Relaxed structures: TiIr2In

Films of TiIr2In with (110) faces were cut to different thicknesses. Each has the bulk's composition, and bare surfaces. The in-plane lattice was held at the bulk's, and all atoms relaxed.

TiIr2In (P4/mmm), relaxed in r2SCAN:
{"group": "P4/mmm", "cell": {"a": 2.99, "c": 7.119}, "sites": [["In", "1d", 0.5, 0.5, 0.5], ["Ir", "2g", 0, 0, 0.2238], ["Ti", "1c", 0.5, 0.5, 0]]}

TiIr2In (P4/mmm), relaxed in PBEsol:
{"group": "P4/mmm", "cell": {"a": 2.963, "c": 7.136}, "sites": [["In", "1d", 0.5, 0.5, 0.5], ["Ir", "2g", 0, 0, 0.2243], ["Ti", "1c", 0.5, 0.5, 0]]}

TiIr2In (P4/mmm), relaxed in r2SCAN+rVV10:
{"group": "P4/mmm", "cell": {"a": 2.979, "c": 7.097}, "sites": [["In", "1d", 0.5, 0.5, 0.5], ["Ir", "2g", 0, 0, 0.2246], ["Ti", "1c", 0.5, 0.5, 0]]}

The (110) surface of TiIr2In (P4/mmm), 4.2 Å film, relaxed in r2SCAN:
8
Lattice="7.119 0 0 0 4.2287 0 0 0 15.0903" pbc="T T F"
In 3.56 0 6.338
Ti 0 0 6.441
Ir 1.502 2.114 6.617
Ir 5.617 2.114 6.617
Ir 1.502 0 8.473
Ir 5.617 0 8.473
Ti 0 2.114 8.649
In 3.56 2.114 8.753

The (110) surface of TiIr2In (P4/mmm), 4.2 Å film, relaxed in PBEsol:
8
Lattice="7.1361 0 0 0 4.1903 0 0 0 15.0903" pbc="T T F"
In 3.568 0 6.333
Ti 0 0 6.447
Ir 1.53 2.095 6.645
Ir 5.606 2.095 6.645
Ir 1.53 0 8.446
Ir 5.606 0 8.446
Ti 0 2.095 8.643
In 3.568 2.095 8.757

The (110) surface of TiIr2In (P4/mmm), 4.2 Å film, relaxed in r2SCAN+rVV10:
8
Lattice="7.0973 0 0 0 4.2133 0 0 0 15.0903" pbc="T T F"
In 3.549 0 6.336
Ti 0 0 6.439
Ir 1.507 2.107 6.622
Ir 5.59 2.107 6.622
Ir 1.507 0 8.469
Ir 5.59 0 8.469
Ti 0 2.107 8.652
In 3.549 2.107 8.755

The (110) surface of TiIr2In (P4/mmm), 6.3 Å film, relaxed in r2SCAN:
12
Lattice="7.119 0 0 0 4.2287 0 0 0 17.1805" pbc="T T F"
In 3.56 0 6.093
Ti 0 0 6.446
Ir 1.636 2.114 6.648
Ir 5.483 2.114 6.648
Ir 1.506 0 8.59
Ir 5.613 0 8.59
Ti 0 2.114 8.59
In 3.56 2.114 8.59
Ir 1.636 2.114 10.532
Ir 5.483 2.114 10.532
Ti 0 0 10.735
In 3.56 0 11.088

The (110) surface of TiIr2In (P4/mmm), 6.3 Å film, relaxed in PBEsol:
12
Lattice="7.1361 0 0 0 4.1903 0 0 0 17.1805" pbc="T T F"
In 3.568 0 6.122
Ti 0 0 6.46
Ir 1.64 2.095 6.668
Ir 5.496 2.095 6.668
Ir 1.508 0 8.59
Ir 5.628 0 8.59
Ti 0 2.095 8.59
In 3.568 2.095 8.59
Ir 1.64 2.095 10.512
Ir 5.496 2.095 10.512
Ti 0 0 10.72
In 3.568 0 11.059

The (110) surface of TiIr2In (P4/mmm), 6.3 Å film, relaxed in r2SCAN+rVV10:
12
Lattice="7.0973 0 0 0 4.2133 0 0 0 17.1805" pbc="T T F"
In 3.549 0 6.101
Ti 0 0 6.44
Ir 1.635 2.107 6.651
Ir 5.463 2.107 6.651
Ir 1.505 0 8.59
Ir 5.592 0 8.59
Ti 0 2.107 8.59
In 3.549 2.107 8.59
Ir 1.635 2.107 10.53
Ir 5.463 2.107 10.53
Ti 0 0 10.741
In 3.549 0 11.079

The (110) surface of TiIr2In (P4/mmm), 8.4 Å film, relaxed in r2SCAN:
16
Lattice="7.119 0 0 0 4.2287 0 0 0 19.2708" pbc="T T F"
In 3.56 0 6.102
Ti 0 0 6.429
Ir 1.591 2.114 6.623
Ir 5.528 2.114 6.623
In 3.56 2.114 8.53
Ir 1.571 0 8.604
Ir 5.548 0 8.604
Ti 0 2.114 8.565
Ti 0 0 10.706
In 3.56 0 10.74
Ir 1.571 2.114 10.667
Ir 5.548 2.114 10.667
Ir 1.591 0 12.648
Ir 5.528 0 12.648
Ti 0 2.114 12.842
In 3.56 2.114 13.169

The (110) surface of TiIr2In (P4/mmm), 8.4 Å film, relaxed in PBEsol:
16
Lattice="7.1361 0 0 0 4.1903 0 0 0 19.2708" pbc="T T F"
In 3.568 0 6.139
Ti 0 0 6.455
Ir 1.596 2.095 6.651
Ir 5.54 2.095 6.651
In 3.568 2.095 8.542
Ir 1.574 0 8.61
Ir 5.562 0 8.61
Ti 0 2.095 8.577
Ti 0 0 10.694
In 3.568 0 10.729
Ir 1.574 2.095 10.661
Ir 5.562 2.095 10.661
Ir 1.596 0 12.62
Ir 5.54 0 12.62
Ti 0 2.095 12.816
In 3.568 2.095 13.132

The (110) surface of TiIr2In (P4/mmm), 8.4 Å film, relaxed in r2SCAN+rVV10:
16
Lattice="7.0973 0 0 0 4.2133 0 0 0 19.2708" pbc="T T F"
In 3.549 0 6.115
Ti 0 0 6.426
Ir 1.592 2.107 6.629
Ir 5.505 2.107 6.629
In 3.549 2.107 8.539
Ir 1.57 0 8.606
Ir 5.527 0 8.606
Ti 0 2.107 8.568
Ti 0 0 10.703
In 3.549 0 10.732
Ir 1.57 2.107 10.665
Ir 5.527 2.107 10.665
Ir 1.592 0 12.641
Ir 5.505 0 12.641
Ti 0 2.107 12.845
In 3.549 2.107 13.155

The (110) surface of TiIr2In (P4/mmm), 10.5 Å film, relaxed in r2SCAN:
20
Lattice="7.119 0 0 0 4.2287 0 0 0 21.3611" pbc="T T F"
In 3.56 0 6.065
Ti 0 0 6.39
Ir 1.583 2.114 6.611
Ir 5.536 2.114 6.611
Ti 0 2.114 8.545
In 3.56 2.114 8.49
Ir 1.551 0 8.601
Ir 5.568 0 8.601
Ti 0 0 10.681
In 3.56 0 10.681
Ir 1.621 2.114 10.681
Ir 5.498 2.114 10.681
Ir 1.551 0 12.76
Ir 5.568 0 12.76
Ti 0 2.114 12.816
In 3.56 2.114 12.871
Ir 1.583 2.114 14.751
Ir 5.536 2.114 14.751
Ti 0 0 14.971
In 3.56 0 15.296

The (110) surface of TiIr2In (P4/mmm), 10.5 Å film, relaxed in PBEsol:
20
Lattice="7.1361 0 0 0 4.1903 0 0 0 21.3611" pbc="T T F"
In 3.568 0 6.119
Ti 0 0 6.429
Ir 1.588 2.095 6.647
Ir 5.548 2.095 6.647
In 3.568 2.095 8.513
Ir 1.554 0 8.616
Ir 5.582 0 8.616
Ti 0 2.095 8.566
Ti 0 0 10.681
In 3.568 0 10.681
Ir 1.626 2.095 10.681
Ir 5.51 2.095 10.681
Ir 1.554 0 12.745
Ir 5.582 0 12.745
Ti 0 2.095 12.795
In 3.568 2.095 12.848
Ir 1.588 2.095 14.714
Ir 5.548 2.095 14.714
Ti 0 0 14.932
In 3.568 0 15.242

The (110) surface of TiIr2In (P4/mmm), 10.5 Å film, relaxed in r2SCAN+rVV10:
20
Lattice="7.0973 0 0 0 4.2133 0 0 0 21.3611" pbc="T T F"
In 3.549 0 6.082
Ti 0 0 6.392
Ir 1.585 2.107 6.62
Ir 5.513 2.107 6.62
Ti 0 2.107 8.55
In 3.549 2.107 8.503
Ir 1.551 0 8.606
Ir 5.546 0 8.606
Ti 0 0 10.681
In 3.549 0 10.681
Ir 1.619 2.107 10.681
Ir 5.478 2.107 10.681
Ir 1.551 0 12.755
Ir 5.546 0 12.755
Ti 0 2.107 12.811
In 3.549 2.107 12.858
Ir 1.585 2.107 14.741
Ir 5.513 2.107 14.741
Ti 0 0 14.969
In 3.549 0 15.279
